Relaxed structures: Sc2TiSiO7

Films of Sc2TiSiO7 with (010) faces were cut to different thicknesses. Each has the bulk's composition, and bare surfaces. Indices refer to the conventional cell of the ordered crystal (Cm). The in-plane lattice was held at the bulk's, and all atoms relaxed.

The (010) surface of Sc2TiSiO7 (Cm), 4.3 Å film, relaxed in PBEsol (VASP):
11
Lattice="4.9525 0.0004 0 -1.3029 6.2683 0 0 0 16.3238" pbc="T T F"
O 3.637 1.45 6.601
Sc 3.631 6.212 6.702
O 0.134 4.815 6.79
O 0.999 0.769 8.162
Ti 2.728 1.614 8.162
O 1.875 3.207 8.162
Si 0.988 4.563 8.162
O 2.329 5.639 8.162
O 0.134 4.815 9.533
Sc 3.631 6.212 9.621
O 3.637 1.45 9.722

The (010) surface of Sc2TiSiO7 (Cm), 8.7 Å film, relaxed in PBEsol (VASP):
22
Lattice="4.9525 0.0004 0 -1.3029 6.2683 0 0 0 20.6588" pbc="T T F"
O 3.624 1.346 6.492
O 0.177 4.836 6.694
Sc 3.597 6.112 6.822
O 1.947 3.237 7.906
Ti 2.688 1.583 7.995
Si 1.025 4.568 8.054
O 1.03 0.716 8.202
O 2.236 5.724 8.282
O 0.071 4.561 9.403
O 3.677 1.715 9.564
Sc 0.001 0.08 9.903
Sc -0.651 3.214 10.756
O 3.026 4.849 11.095
O 0.722 1.427 11.255
O 2.887 2.59 12.377
O 0.378 3.85 12.456
Si 1.677 1.433 12.604
Ti 2.037 4.717 12.664
O 2.599 0.103 12.753
Sc 4.249 2.978 13.837
O 0.829 1.702 13.964
O 2.972 4.48 14.167

The (010) surface of Sc2TiSiO7 (Cm), 13.0 Å film, relaxed in PBEsol (VASP):
33
Lattice="4.9525 0.0004 0 -1.3029 6.2683 0 0 0 24.9937" pbc="T T F"
O 3.629 1.33 6.486
O 0.164 4.796 6.723
Sc 3.592 6.082 6.802
O 1.962 3.221 7.9
Ti 2.693 1.566 7.991
Si 1.029 4.541 8.077
O 1.028 0.699 8.175
O 2.238 5.711 8.269
O 0.102 4.536 9.442
O 3.657 1.694 9.58
Sc 0.015 0.082 9.864
Sc -0.659 3.175 10.808
O 2.988 4.809 10.978
O 0.76 1.503 11.15
O 2.579 0.119 12.497
Si 1.708 1.496 12.497
O 2.866 2.687 12.497
O 0.392 3.789 12.497
Ti 1.974 4.716 12.497
O 0.76 1.503 13.843
O 2.988 4.809 14.015
Sc -0.659 3.175 14.185
Sc 0.015 0.082 15.129
O 3.657 1.694 15.414
O 0.102 4.536 15.551
O 2.238 5.711 16.725
O 1.028 0.699 16.819
Si 1.029 4.541 16.917
Ti 2.693 1.566 17.003
O 1.962 3.221 17.094
Sc 3.592 6.082 18.191
O 0.164 4.796 18.271
O 3.629 1.33 18.508
